Relaxed structures: Si3N4

Shear strain was applied to Si3N4 between [11-20] and [1-100]. The strain is the decrease of the right angle between them, in hundredths of a radian. Only the atoms relaxed in the strained cells.

Si3N4 (P63/m), +1.5% shear strain between [11-20] and [1-100], relaxed in PBEsol (VASP):
{"group": "P2_1/m", "cell": {"a": 7.578, "b": 2.911, "c": 7.627, "beta": 119.35}, "sites": [["N", "2e", 0.0305, 0.75, 0.3322], ["N", "2e", 0.2978, 0.75, 0.9709], ["N", "2e", 0.3307, 0.25, 0.3016], ["N", "2e", 0.3335, 0.25, 0.668], ["Si", "2e", 0.1748, 0.25, 0.4094], ["Si", "2e", 0.2306, 0.25, 0.8268], ["Si", "2e", 0.4059, 0.75, 0.2322]]}

Si3N4 (P63/m), +3% shear strain between [11-20] and [1-100], relaxed in PBEsol (VASP):
{"group": "P2_1/m", "cell": {"a": 7.528, "b": 2.911, "c": 7.628, "beta": 118.71}, "sites": [["N", "2e", 0.0314, 0.75, 0.3343], ["N", "2e", 0.2953, 0.75, 0.9712], ["N", "2e", 0.3313, 0.25, 0.3026], ["N", "2e", 0.3337, 0.25, 0.6694], ["Si", "2e", 0.1757, 0.25, 0.4123], ["Si", "2e", 0.2286, 0.25, 0.8274], ["Si", "2e", 0.4053, 0.75, 0.2318]]}

Si3N4 (P63/m), +4.5% shear strain between [11-20] and [1-100], relaxed in PBEsol (VASP):
{"group": "P2_1/m", "cell": {"a": 7.479, "b": 2.911, "c": 7.629, "beta": 118.05}, "sites": [["N", "2e", 0.0322, 0.75, 0.3364], ["N", "2e", 0.2927, 0.75, 0.9716], ["N", "2e", 0.3318, 0.25, 0.3036], ["N", "2e", 0.3339, 0.25, 0.6707], ["Si", "2e", 0.1764, 0.25, 0.4151], ["Si", "2e", 0.2267, 0.25, 0.828], ["Si", "2e", 0.4047, 0.75, 0.2314]]}
